Relaxed structures: TaWCr2

One point defect at a time was put into TaWCr2: Cr vacancy; Ta vacancy. The perfect cell has 32 atoms. Its lattice was held, and the atoms relaxed.

TaWCr2 (Fm-3m), relaxed in BEEF-vdW (VASP):
{"group": "Fm-3m", "cell": {"a": 6.126}, "sites": [["Cr", "8c", 0.25, 0.25, 0.25], ["Ta", "4a", 0, 0, 0], ["W", "4b", 0, 0, 0.5]]}

A neutral Cr vacancy in TaWCr2 (Fm-3m), 32-atom cell, relaxed in r2SCAN (our DFT code):
{"group": "F-43m", "cell": {"a": 12.175}, "sites": [["Cr", "4b", 0, 0, 0.5], ["Cr", "4c", 0.25, 0.25, 0.25], ["Cr", "4d", 0.25, 0.25, 0.75], ["Cr", "24f", 0, 0, 0.2509], ["Cr", "24g", 0.0007, 0.25, 0.25], ["Ta", "16e", 0.1198, 0.1198, 0.1198], ["Ta", "16e", 0.1246, 0.1246, 0.6246], ["W", "16e", 0.1254, 0.1254, 0.8746], ["W", "16e", 0.1269, 0.1269, 0.3731]]}

A neutral Cr vacancy in TaWCr2 (Fm-3m), 32-atom cell, relaxed in PBEsol (our DFT code):
{"group": "F-43m", "cell": {"a": 12.108}, "sites": [["Cr", "4b", 0, 0, 0.5], ["Cr", "4c", 0.25, 0.25, 0.25], ["Cr", "4d", 0.25, 0.25, 0.75], ["Cr", "24f", 0, 0, 0.2511], ["Cr", "24g", 0.0007, 0.25, 0.25], ["Ta", "16e", 0.1199, 0.1199, 0.1199], ["Ta", "16e", 0.1247, 0.1247, 0.6247], ["W", "16e", 0.1252, 0.1252, 0.8748], ["W", "16e", 0.1268, 0.1268, 0.3732]]}

A neutral Cr vacancy in TaWCr2 (Fm-3m), 32-atom cell, relaxed in BEEF-vdW (VASP):
{"group": "F-43m", "cell": {"a": 12.251}, "sites": [["Cr", "4b", 0, 0, 0.5], ["Cr", "4c", 0.25, 0.25, 0.25], ["Cr", "4d", 0.25, 0.25, 0.75], ["Cr", "24f", 0, 0, 0.251], ["Cr", "24g", 0.0007, 0.25, 0.25], ["Ta", "16e", 0.1199, 0.1199, 0.1199], ["Ta", "16e", 0.1247, 0.1247, 0.6247], ["W", "16e", 0.1251, 0.1251, 0.8749], ["W", "16e", 0.1267, 0.1267, 0.3733]]}

A neutral Cr vacancy in TaWCr2 (Fm-3m), 32-atom cell, relaxed in r2SCAN+rVV10 (our DFT code):
{"group": "F-43m", "cell": {"a": 12.144}, "sites": [["Cr", "4b", 0, 0, 0.5], ["Cr", "4c", 0.25, 0.25, 0.25], ["Cr", "4d", 0.25, 0.25, 0.75], ["Cr", "24f", 0, 0, 0.2509], ["Cr", "24g", 0.0007, 0.25, 0.25], ["Ta", "16e", 0.1198, 0.1198, 0.1198], ["Ta", "16e", 0.1247, 0.1247, 0.6247], ["W", "16e", 0.1252, 0.1252, 0.8748], ["W", "16e", 0.1269, 0.1269, 0.3731]]}

A neutral Ta vacancy in TaWCr2 (Fm-3m), 32-atom cell, relaxed in r2SCAN (our DFT code):
{"group": "Fm-3m", "cell": {"a": 12.175}, "sites": [["Cr", "32f", 0.1225, 0.1225, 0.1225], ["Cr", "32f", 0.1256, 0.1256, 0.3744], ["Ta", "4b", 0, 0, 0.5], ["Ta", "24d", 0, 0.25, 0.25], ["W", "8c", 0.25, 0.25, 0.25], ["W", "24e", 0, 0, 0.2475]]}

A neutral Ta vacancy in TaWCr2 (Fm-3m), 32-atom cell, relaxed in PBEsol (our DFT code):
{"group": "Fm-3m", "cell": {"a": 12.108}, "sites": [["Cr", "32f", 0.1231, 0.1231, 0.1231], ["Cr", "32f", 0.1252, 0.1252, 0.3748], ["Ta", "4b", 0, 0, 0.5], ["Ta", "24d", 0, 0.25, 0.25], ["W", "8c", 0.25, 0.25, 0.25], ["W", "24e", 0, 0, 0.2471]]}

A neutral Ta vacancy in TaWCr2 (Fm-3m), 32-atom cell, relaxed in BEEF-vdW (VASP):
{"group": "Fm-3m", "cell": {"a": 12.251}, "sites": [["Cr", "32f", 0.1228, 0.1228, 0.1228], ["Cr", "32f", 0.1253, 0.1253, 0.3747], ["Ta", "4b", 0, 0, 0.5], ["Ta", "24d", 0, 0.25, 0.25], ["W", "8c", 0.25, 0.25, 0.25], ["W", "24e", 0, 0, 0.2476]]}

A neutral Ta vacancy in TaWCr2 (Fm-3m), 32-atom cell, relaxed in r2SCAN+rVV10 (our DFT code):
{"group": "Fm-3m", "cell": {"a": 12.144}, "sites": [["Cr", "32f", 0.1225, 0.1225, 0.1225], ["Cr", "32f", 0.1255, 0.1255, 0.3745], ["Ta", "4b", 0, 0, 0.5], ["Ta", "24d", 0, 0.25, 0.25], ["W", "8c", 0.25, 0.25, 0.25], ["W", "24e", 0, 0, 0.2475]]}
